Relaxed structures: KReF6

In KReF6, a fraction x of the Re atoms was replaced by Mn. Every composition used one cell of 16 atoms with 2 of these sites, and the atoms and the lattice relaxed.

KReF6 (R-3m), spin-polarized, relaxed in r2SCAN (VASP):
{"group": "R-3m", "cell": {"a": 7.521, "c": 7.354}, "sites": [["F", "18h", 0.0958, 0.5479, 0.3177], ["K", "3a", 0, 0, 0], ["Re", "3b", 0, 0, 0.5]]}

K2MnReF12 (R-3m), spin-polarized, relaxed in PBEsol (VASP):
{"group": "R-3m", "cell": {"a": 7.425, "c": 14.816}, "sites": [["F", "18h", 0.0981, 0.549, 0.5936], ["F", "18h", 0.1052, 0.5526, 0.0949], ["K", "6c", 0, 0, 0.272], ["Mn", "3b", 0, 0, 0.5], ["Re", "3a", 0, 0, 0]]}

KMnF6 (R-3m), spin-polarized, relaxed in r2SCAN (VASP):
{"group": "R-3m", "cell": {"a": 7.262, "c": 7.094}, "sites": [["F", "18h", 0.1049, 0.5525, 0.3126], ["K", "3a", 0, 0, 0], ["Mn", "3b", 0, 0, 0.5]]}

KMnF6 (R-3m), spin-polarized, relaxed in PBEsol (VASP):
{"group": "R-3m", "cell": {"a": 7.344, "c": 7.15}, "sites": [["F", "18h", 0.1077, 0.5539, 0.311], ["K", "3a", 0, 0, 0], ["Mn", "3b", 0, 0, 0.5]]}
